Relaxed structures: Hf3ZrO

One point defect at a time was put into Hf3ZrO: Zr vacancy (13-fold site); Zr vacancy (12-fold site); O interstitial. The perfect cell has 30 atoms. Its lattice was held, and the atoms relaxed.

Hf3ZrO (P1), relaxed in r2SCAN:
30
Lattice="-5.1293 -3.2215 5.6203 5.1255 -3.2215 5.6294 -0.0019 6.4431 5.6248" pbc="T T T"
Hf -0.026 1.61 2.745
Hf -5.124 -3.221 5.62
Hf 0.003 0 5.625
Zr -0.044 3.222 5.614
Hf -2.582 -1.615 6.564
Hf 2.546 -1.606 6.567
Hf -2.582 1.616 6.562
Hf 2.546 1.607 6.569
O -3.917 -3.222 7.515
O -1.269 -3.222 7.531
O 1.211 0 7.519
O 3.859 0 7.535
O -1.269 3.221 7.531
Hf -0.027 -1.611 8.37
Hf -0.028 1.61 8.37
Hf -0.027 4.832 8.37
Hf -2.599 -3.222 9.363
Zr 2.549 -3.222 9.422
Zr -2.579 -0.001 9.418
Hf 2.528 0 9.367
Hf -2.599 3.221 9.363
Zr 2.549 3.221 9.422
Zr -0.046 -3.221 11.239
Hf 0.002 0 11.25
Zr -0.046 3.222 11.239
Hf -2.583 1.616 12.187
Hf 2.544 1.607 12.193
O 1.209 0 13.144
Hf -0.029 -1.611 13.995
Hf -0.03 1.61 13.995

Hf3ZrO (P1), relaxed in PBEsol:
30
Lattice="-5.0979 -3.1937 5.5552 5.092 -3.1937 5.5621 -0.003 6.3874 5.5587" pbc="T T T"
Hf -0.026 1.596 2.73
Hf 5.091 -3.193 5.561
Hf -0.004 0 5.558
Zr -0.041 3.194 5.552
Hf -2.567 -1.6 6.478
Hf 2.528 -1.593 6.48
Hf -2.567 1.601 6.476
Hf 2.528 1.594 6.481
O -3.893 -3.194 7.425
O -1.26 -3.194 7.44
O 1.202 0 7.429
O 3.835 0 7.444
O -1.26 3.194 7.44
Hf -0.028 -1.597 8.289
Hf -0.029 1.596 8.288
Hf -0.028 4.791 8.289
Hf -2.583 -3.194 9.256
Zr 2.53 -3.194 9.293
Zr -2.565 -0.001 9.29
Hf 2.512 -0.001 9.26
Hf -2.583 3.193 9.256
Zr 2.53 3.193 9.293
Zr -0.044 -3.193 11.11
Hf -0.007 0 11.116
Zr -0.044 3.194 11.11
Hf -2.57 1.601 12.035
Hf 2.525 1.594 12.04
O 1.199 0 12.988
Hf -0.031 -1.597 13.847
Hf -0.032 1.596 13.847

A neutral Zr vacancy (13-fold site) in Hf3ZrO (P1), 30-atom cell, relaxed in r2SCAN:
29
Lattice="-5.1293 -3.2215 5.6203 5.1255 -3.2215 5.6294 -0.0019 6.4431 5.6248" pbc="T T T"
Hf -0.04 1.638 2.723
Hf -0.042 -1.583 2.764
Hf -0.016 0 5.629
Zr -0.018 3.23 5.617
Zr -0.033 -3.224 5.658
Hf 2.608 -1.562 6.53
Hf -2.56 1.626 6.528
Hf 2.613 1.556 6.519
Hf -2.546 -1.619 6.556
O -3.929 -3.187 7.488
O 1.205 -0.004 7.522
O -1.269 3.231 7.529
O -1.249 -3.232 7.615
O 3.807 -0.002 7.564
Hf -0.023 -1.588 8.42
Hf -0.016 1.619 8.361
Hf -2.637 -3.214 9.375
Zr 2.497 -3.232 9.412
Zr -2.582 0 9.36
Hf 2.521 0.019 9.379
Hf -2.591 3.2 9.371
Zr 2.526 3.225 9.389
Hf -0.005 0.022 11.227
Hf -2.579 1.611 12.223
Hf 2.536 1.622 12.229
O 1.204 -0.029 13.132
Hf -0.025 -1.653 13.953
Hf -0.041 1.555 14.048
Hf -0.006 -0.025 16.841

A neutral Zr vacancy (13-fold site) in Hf3ZrO (P1), 30-atom cell, relaxed in PBEsol:
29
Lattice="-5.0979 -3.1937 5.5552 5.092 -3.1937 5.5621 -0.003 6.3874 5.5587" pbc="T T T"
Hf -0.045 -1.571 2.745
Hf -0.039 1.627 2.697
Zr -0.029 -3.194 5.596
Hf -0.027 0.002 5.56
Zr -0.018 3.2 5.55
Hf 2.577 -1.556 6.449
Hf 2.584 1.549 6.438
Hf -2.555 1.612 6.445
Hf -2.539 -1.607 6.473
O -3.905 -3.168 7.409
O 1.201 -0.003 7.432
O -1.26 3.2 7.435
O -1.24 -3.2 7.519
O 3.794 -0.003 7.452
Hf -0.026 -1.572 8.336
Hf -0.019 1.605 8.28
Zr -2.563 0 9.241
Hf -2.618 -3.184 9.269
Zr 2.495 -3.199 9.281
Hf 2.507 0.019 9.274
Hf -2.576 3.169 9.267
Zr 2.514 3.193 9.272
Hf -0.01 0.03 11.093
Hf -2.564 1.594 12.076
Hf 2.516 1.61 12.077
O 1.194 -0.022 12.982
Hf -0.03 -1.638 13.798
Hf -0.046 1.542 13.898
Hf -0.009 -0.036 16.641

A neutral Zr vacancy (12-fold site) in Hf3ZrO (P1), 30-atom cell, relaxed in r2SCAN:
29
Lattice="-5.1293 -3.2215 5.6203 5.1255 -3.2215 5.6294 -0.0019 6.4431 5.6248" pbc="T T T"
Hf 0 -0.001 0.002
Hf -0.004 1.597 2.756
Hf -0.04 -0.009 5.618
Zr -0.016 3.231 5.633
Hf -2.58 1.687 6.516
Hf -2.584 -1.641 6.55
Hf 2.546 -1.624 6.557
Hf 2.548 1.544 6.559
O -3.903 -3.222 7.498
O -1.282 -3.222 7.513
O 1.217 -0.043 7.541
O -1.285 3.263 7.545
O 3.852 -0.047 7.551
Hf -0.037 1.61 8.345
Hf -0.054 -1.624 8.377
Hf -0.021 4.851 8.385
Hf -2.602 -3.235 9.403
Zr -2.578 0.014 9.364
Hf 2.529 0.058 9.419
Hf -2.6 3.194 9.396
Zr 2.547 3.208 9.389
Zr 0.017 -3.226 11.232
Zr -0.039 3.213 11.238
Hf -0.02 0.004 11.268
Hf -2.586 1.624 12.206
Hf 2.543 1.637 12.178
O 1.223 0.037 13.161
Hf -0.022 -1.614 13.97
Hf -0.043 1.624 14.008

A neutral Zr vacancy (12-fold site) in Hf3ZrO (P1), 30-atom cell, relaxed in PBEsol:
29
Lattice="-5.0979 -3.1937 5.5552 5.092 -3.1937 5.5621 -0.003 6.3874 5.5587" pbc="T T T"
Hf -0.007 1.582 2.74
Hf -0.042 -0.014 5.554
Zr -0.017 3.206 5.564
Hf -2.566 1.673 6.432
Hf -2.569 -1.626 6.474
Hf 2.528 -1.614 6.479
Hf 2.53 1.536 6.47
O -3.88 -3.196 7.411
O -1.273 -3.196 7.424
O 1.207 -0.038 7.448
O 3.831 -0.04 7.456
O -1.277 3.232 7.451
Hf -0.053 -1.609 8.295
Hf -0.038 1.596 8.257
Hf -0.024 4.809 8.298
Zr -2.564 0.01 9.24
Hf -2.586 -3.211 9.296
Hf 2.513 0.061 9.303
Hf -2.584 3.162 9.29
Zr 2.529 3.183 9.274
Zr 0.011 -3.203 11.107
Hf -0.026 0.007 11.127
Zr -0.039 3.187 11.106
Hf 5.084 3.194 11.119
Hf 2.524 1.628 12.03
Hf -2.572 1.603 12.054
O 1.214 0.036 13.001
Hf -0.023 -1.599 13.816
Hf -0.044 1.609 13.854

A neutral O interstitial in Hf3ZrO (P1), 30-atom cell, relaxed in r2SCAN:
31
Lattice="-5.1293 -3.2215 5.6203 5.1255 -3.2215 5.6294 -0.0019 6.4431 5.6248" pbc="T T T"
Hf 0.03 -0.006 0.073
Hf 0.009 -1.604 2.799
Hf 0.028 1.615 2.813
Hf 0.04 0 5.701
Zr -0.021 3.228 5.662
Hf -2.547 -1.625 6.614
Hf -2.528 1.6 6.632
Hf 2.588 1.591 6.601
Hf 2.581 -1.635 6.658
O -3.87 -3.224 7.572
O -1.219 -3.212 7.588
O 1.245 0.024 7.617
O 3.893 -0.02 7.582
O -1.228 3.223 7.591
Hf 0.029 -4.812 8.439
Hf -0.006 -1.596 8.442
Hf 0.014 1.649 8.478
Hf -2.561 -3.229 9.424
Hf 2.61 0.032 9.41
Hf -2.546 3.226 9.42
Zr 2.601 -3.204 9.482
Zr -2.514 0.017 9.467
Zr 2.624 3.245 9.484
O 1.297 1.573 10.339
Zr -0.011 -3.232 11.306
Hf 0.012 -0.009 11.316
Zr -0.021 3.195 11.293
Hf 2.581 1.568 12.199
Hf -2.534 1.602 12.269
O 1.254 0.004 13.2
Hf -0.009 -1.599 14.04

A neutral O interstitial in Hf3ZrO (P1), 30-atom cell, relaxed in PBEsol:
31
Lattice="-5.0979 -3.1937 5.5552 5.092 -3.1937 5.5621 -0.003 6.3874 5.5587" pbc="T T T"
Hf 0.026 -0.003 0.069
Hf 0.009 -1.588 2.78
Hf 0.028 1.599 2.796
Zr -0.015 -3.216 5.608
Hf 0.031 0.001 5.628
Zr -0.019 3.201 5.596
Hf -2.531 -1.608 6.532
Hf -2.515 1.585 6.546
Hf 2.57 1.579 6.513
Hf 2.564 -1.618 6.567
O -3.846 -3.198 7.481
O -1.209 -3.187 7.496
O 1.235 0.019 7.511
O 3.87 -0.019 7.493
O -1.22 3.194 7.497
Hf 0.025 -4.774 8.359
Hf -0.005 -1.585 8.358
Hf 0.016 1.632 8.381
Hf -2.543 -3.204 9.316
Zr -2.505 0.009 9.343
Hf 2.581 0.031 9.299
Hf -2.528 3.195 9.317
Zr 2.581 -3.18 9.358
Zr 2.605 3.215 9.358
O 1.283 1.58 10.222
Zr -0.011 -3.199 11.176
Hf 0.012 -0.007 11.184
Hf -2.521 1.588 12.112
Hf 2.561 1.556 12.059
O 1.243 0.001 13.052
Hf -0.009 -1.589 13.894
